Relaxed structures: NiCr2TiO6

One point defect at a time was put into NiCr2TiO6: O vacancy (site 1 of 2); O vacancy (site 2 of 2); Ti-on-Cr antisite (site 1 of 2). The perfect cell has 40 atoms. Its lattice was held, and the atoms relaxed.

NiCr2TiO6 (R3), spin-polarized, relaxed in r2SCAN:
{"group": "R3", "cell": {"a": 4.988, "c": 13.665}, "sites": [["Cr", "3a", 0, 0, 0.3011], ["Cr", "3a", 0, 0, 0.7971], ["Ni", "3a", 0, 0, 0.9996], ["O", "9b", 0.0101, 0.7058, 0.397], ["O", "9b", 0.0204, 0.353, 0.5599], ["Ti", "3a", 0, 0, 0.5018]]}

A neutral O vacancy (site 1 of 2) in NiCr2TiO6 (R3), 40-atom cell, spin-polarized, relaxed in r2SCAN:
39
Lattice="0 5.7597 4.5549 -4.988 -2.8798 4.5549 4.988 -2.8798 4.5549" pbc="T T T"
Ti 2.499 -1.443 2.302
Ti 0.022 2.861 2.297
O -0.789 -1.524 3.095
O 1.736 0.09 3.111
O -0.928 1.437 3.089
Cr -0.006 -0.009 4.123
O -1.773 -3.009 5.442
O 3.202 -3.007 5.424
O -4.196 -1.261 5.431
O 0.772 -1.286 5.444
O -1.499 -0.052 5.427
O 3.483 -0.039 5.418
O 0.697 1.327 5.406
O -1.713 3.047 5.43
O 1 4.285 5.434
Cr -2.474 -1.44 6.348
Cr 2.486 -1.446 6.341
Cr -0.007 2.902 6.342
Ti 0.033 0.094 6.813
Ti 2.476 -4.312 6.861
O 1.688 -2.79 7.642
O 4.217 1.514 7.65
O 1.561 2.879 7.647
O -0.789 -4.411 7.655
O -3.257 -0.098 7.663
O 1.706 -0.112 7.67
O -0.792 1.538 7.67
O -3.427 2.882 7.658
Cr -0.048 -2.856 8.667
Cr -2.495 1.437 8.679
Cr 2.5 1.432 8.672
Ni -2.443 -1.472 9.049
Ni 0.001 -5.752 9.106
Ni 2.488 -1.446 9.104
Ni 0.002 2.876 9.107
O 0.69 -1.555 9.965
O -1.703 0.15 9.964
O 1.002 1.392 9.981
Cr -0.003 -0.006 10.897

A neutral O vacancy (site 1 of 2) in NiCr2TiO6 (R3), 40-atom cell, spin-polarized, relaxed in PBEsol:
39
Lattice="0 5.6954 4.5462 -4.9324 -2.8477 4.5462 4.9324 -2.8477 4.5462" pbc="T T T"
Ti 0.023 2.833 2.298
O -0.768 -1.493 3.093
O 1.704 0.103 3.113
O -0.913 1.4 3.084
Cr -0.005 -0.011 4.137
O -1.746 -2.957 5.437
O 3.173 -2.956 5.413
O -4.137 -1.261 5.406
O 0.773 -1.294 5.439
O -1.506 -0.068 5.423
O 3.428 -0.037 5.401
O 0.701 1.337 5.398
O -1.688 2.997 5.422
O 0.966 4.237 5.426
Cr -2.467 -1.435 6.332
Cr 2.459 -1.428 6.328
Cr -0.014 2.874 6.341
Ti 2.446 -4.261 6.845
Ti 0.042 0.12 6.762
Ti 2.474 4.261 6.835
O -0.764 -4.347 7.646
O 1.647 -2.747 7.63
O 4.15 1.505 7.637
O -3.387 2.83 7.648
O 1.542 2.829 7.639
O -3.205 -0.095 7.657
O 1.694 -0.103 7.654
O -0.804 1.523 7.658
Cr -0.046 -2.825 8.677
Cr -2.469 1.419 8.678
Cr 2.466 1.415 8.669
Ni -2.371 -1.469 8.973
Ni 2.464 -1.432 9.074
Ni 0 2.844 9.079
O 0.695 -1.522 9.949
O -1.668 0.123 9.94
O 0.968 1.375 9.963
Cr -0.001 -0.003 10.88
Ni -0.002 0.007 13.621

A neutral O vacancy (site 2 of 2) in NiCr2TiO6 (R3), 40-atom cell, spin-polarized, relaxed in r2SCAN (doubtful: the run may have ended in a false, metastable or unconverged electronic or spin state):
39
Lattice="0 5.7597 4.5549 -4.988 -2.8798 4.5549 4.988 -2.8798 4.5549" pbc="T T T"
Ti 2.515 -1.444 2.305
Ti 0.001 2.874 2.305
O -0.782 -1.55 3.096
O 1.727 0.064 3.113
O -0.904 1.487 3.155
Cr -0.026 -0.017 4.078
Ni -0.011 -2.828 4.518
Ni -2.481 1.43 4.542
O -1.777 -3.005 5.426
O 3.204 -3.017 5.415
O -4.201 -1.276 5.435
O -1.456 -0.087 5.433
O 3.506 -0.036 5.414
O 0.72 1.234 5.447
O -1.712 3.042 5.417
O 0.995 4.274 5.427
Cr -2.491 -1.456 6.349
Cr 2.491 -1.433 6.344
Cr 0.001 2.883 6.326
Ti 2.478 -4.308 6.833
Ti -0.057 0.084 6.904
O 1.717 -2.79 7.647
O -0.895 -1.457 7.61
O 1.676 -0.091 7.627
O 4.208 1.534 7.642
O -3.426 2.887 7.646
O -0.777 -4.409 7.654
O -3.263 -0.1 7.664
O -0.817 1.55 7.656
O 1.543 2.897 7.668
Cr 0.011 -2.875 8.676
Cr -2.515 1.444 8.679
Cr 2.49 1.436 8.66
Ni -2.488 -1.45 9.105
O 0.725 -1.558 9.976
O -1.714 0.166 9.978
O 0.99 1.428 9.976
Cr 0.004 0.001 10.89
Ni -0.003 0 13.656

A neutral O vacancy (site 2 of 2) in NiCr2TiO6 (R3), 40-atom cell, spin-polarized, relaxed in PBEsol (doubtful: the run may have ended in a false, metastable or unconverged electronic or spin state):
39
Lattice="0 5.6954 4.5462 -4.9324 -2.8477 4.5462 4.9324 -2.8477 4.5462" pbc="T T T"
Ti 2.482 -1.426 2.296
O -0.756 -1.522 3.115
O 1.682 0.081 3.101
O -0.919 1.429 3.108
Cr -0.025 -0.014 4.084
Ni -2.456 1.411 4.521
Ni 2.466 1.408 4.535
Ni 0.051 -2.713 4.565
O -1.716 -2.952 5.416
O 3.18 -2.966 5.405
O -4.138 -1.279 5.418
O -1.462 -0.088 5.406
O 3.444 -0.054 5.403
O 0.705 1.26 5.423
O -1.686 2.992 5.404
O 0.971 4.228 5.425
Cr -2.464 -1.445 6.335
Cr 2.483 -1.435 6.337
Cr -0.002 2.849 6.335
Ti -4.919 0.009 6.833
Ti -0.071 0.072 6.872
O -0.752 -4.355 7.645
O 1.682 -2.753 7.627
O -0.895 -1.458 7.611
O 1.675 -0.089 7.579
O -0.844 1.519 7.611
O 4.14 1.516 7.63
O -3.386 2.832 7.637
O -3.222 -0.087 7.651
O 1.522 2.855 7.671
Cr 0.01 -2.849 8.665
Cr -2.471 1.429 8.683
Cr 2.451 1.414 8.653
O 0.719 -1.526 9.958
O -1.685 0.144 9.964
O 0.955 1.418 9.959
Cr 0.003 0.007 10.874
Ti 2.458 1.418 11.364
Ni 0.002 -0.006 13.618

A neutral Ti-on-Cr antisite (site 1 of 2) in NiCr2TiO6 (R3), 40-atom cell, spin-polarized, relaxed in r2SCAN:
{"group": "R3", "cell": {"a": 9.976, "c": 13.665}, "sites": [["Cr", "3a", 0, 0, 0.6986], ["Cr", "9b", 0.0004, 0.4999, 0.2027], ["Cr", "9b", 0.0017, 0.501, 0.6992], ["Ni", "3a", 0, 0, 0], ["Ni", "9b", 0.167, 0.8322, 0.3346], ["O", "9b", 0.005, 0.652, 0.6027], ["O", "9b", 0.0052, 0.1522, 0.6029], ["O", "9b", 0.0096, 0.3335, 0.4403], ["O", "9b", 0.0101, 0.8337, 0.44], ["O", "9b", 0.0144, 0.1862, 0.9361], ["O", "9b", 0.1573, 0.1568, 0.1061], ["O", "9b", 0.1677, 0.6781, 0.4395], ["O", "9b", 0.1731, 0.4881, 0.9365], ["Ti", "3a", 0, 0, 0.2066], ["Ti", "3a", 0, 0, 0.4984], ["Ti", "9b", 0.0027, 0.5023, 0.4978]]}

A neutral Ti-on-Cr antisite (site 1 of 2) in NiCr2TiO6 (R3), 40-atom cell, spin-polarized, relaxed in PBEsol:
{"group": "R3", "cell": {"a": 9.865, "c": 13.639}, "sites": [["Cr", "3a", 0, 0, 0.6968], ["Cr", "9b", 0.0005, 0.4997, 0.2024], ["Cr", "9b", 0.002, 0.5021, 0.6981], ["Ni", "3a", 0, 0, 0.0017], ["Ni", "9b", 0.1673, 0.3349, 0.3352], ["O", "9b", 0.0007, 0.8421, 0.1067], ["O", "9b", 0.0021, 0.3431, 0.1066], ["O", "9b", 0.0052, 0.1542, 0.6025], ["O", "9b", 0.0061, 0.6553, 0.6029], ["O", "9b", 0.0092, 0.8313, 0.4397], ["O", "9b", 0.0124, 0.184, 0.9363], ["O", "9b", 0.1706, 0.6793, 0.4395], ["O", "9b", 0.1738, 0.4882, 0.9371], ["Ti", "3a", 0, 0, 0.2058], ["Ti", "3a", 0, 0, 0.4981], ["Ti", "9b", 0.005, 0.5032, 0.4984]]}
